Relaxed structures: BaSnO3

In BaSnO3, a fraction x of the Sn atoms was replaced by Ru. Every composition used one cell of 15 atoms with 3 of these sites, and the atoms and the lattice relaxed.

BaRuO3 (Pm-3m), spin-polarized, relaxed in PBEsol (VASP):
{"group": "Pm-3m", "cell": {"a": 3.989}, "sites": [["Ba", "1a", 0, 0, 0], ["O", "3c", 0, 0.5, 0.5], ["Ru", "1b", 0.5, 0.5, 0.5]]}
